Relaxed structures: In3GaSb4

Biaxial strain was applied to In3GaSb4 in the (001) plane. Positive strain is tensile. Indices refer to the conventional cell of the ordered crystal (Cm). On the cubic axes of the simpler crystal in which Ga and In aren't told apart, (001) is of the type {311}. The atoms and the rest of the lattice relaxed, so that the only stress is the imposed one.

In3GaSb4 (Cm), -0.5% biaxial strain in the (001) plane, relaxed in PBE (VASP):
{"group": "Cm", "cell": {"a": 15.24, "b": 4.605, "c": 8.022, "beta": 99.86}, "sites": [["Ga", "2a", 0.2495, 0.5, 0.2503], ["In", "2a", 0.0022, 0, 0.0054], ["In", "2a", 0.2497, 0, 0.7505], ["In", "2a", 0.4983, 0, 0.4953], ["Sb", "2a", 0.1888, 0.5, 0.5495], ["Sb", "2a", 0.1928, 0, 0.0768], ["Sb", "2a", 0.4289, 0.5, 0.3092], ["Sb", "2a", 0.4399, 0, 0.8131]]}

In3GaSb4 (Cm), -1% biaxial strain in the (001) plane, relaxed in PBE (VASP):
{"group": "Cm", "cell": {"a": 15.163, "b": 4.582, "c": 8.05, "beta": 99.63}, "sites": [["Ga", "2a", 0.2494, 0.5, 0.2504], ["In", "2a", 0.002, 0, 0.0055], ["In", "2a", 0.2495, 0, 0.7507], ["In", "2a", 0.4982, 0, 0.4956], ["Sb", "2a", 0.189, 0.5, 0.5494], ["Sb", "2a", 0.1929, 0, 0.0767], ["Sb", "2a", 0.429, 0.5, 0.309], ["Sb", "2a", 0.44, 0, 0.8128]]}

In3GaSb4 (Cm), -1.5% biaxial strain in the (001) plane, relaxed in PBE (VASP):
{"group": "Cm", "cell": {"a": 15.087, "b": 4.559, "c": 8.077, "beta": 99.39}, "sites": [["Ga", "2a", 0.2492, 0.5, 0.2505], ["In", "2a", 0.0018, 0, 0.0056], ["In", "2a", 0.2493, 0, 0.751], ["In", "2a", 0.4981, 0, 0.4958], ["Sb", "2a", 0.1892, 0.5, 0.5493], ["Sb", "2a", 0.1931, 0, 0.0766], ["Sb", "2a", 0.4291, 0.5, 0.3088], ["Sb", "2a", 0.4402, 0, 0.8125]]}

In3GaSb4 (Cm), -1.5% biaxial strain in the (001) plane, other dimensions held, relaxed in PBE (VASP):
{"group": "Cm", "cell": {"a": 15.087, "b": 4.559, "c": 7.987, "beta": 99.96}, "sites": [["Ga", "2a", 0.2492, 0.5, 0.25], ["In", "2a", 0.002, 0, 0.006], ["In", "2a", 0.2495, 0, 0.7508], ["In", "2a", 0.4984, 0, 0.4957], ["Sb", "2a", 0.1891, 0.5, 0.549], ["Sb", "2a", 0.1929, 0, 0.0766], ["Sb", "2a", 0.4289, 0.5, 0.3091], ["Sb", "2a", 0.4401, 0, 0.8128]]}
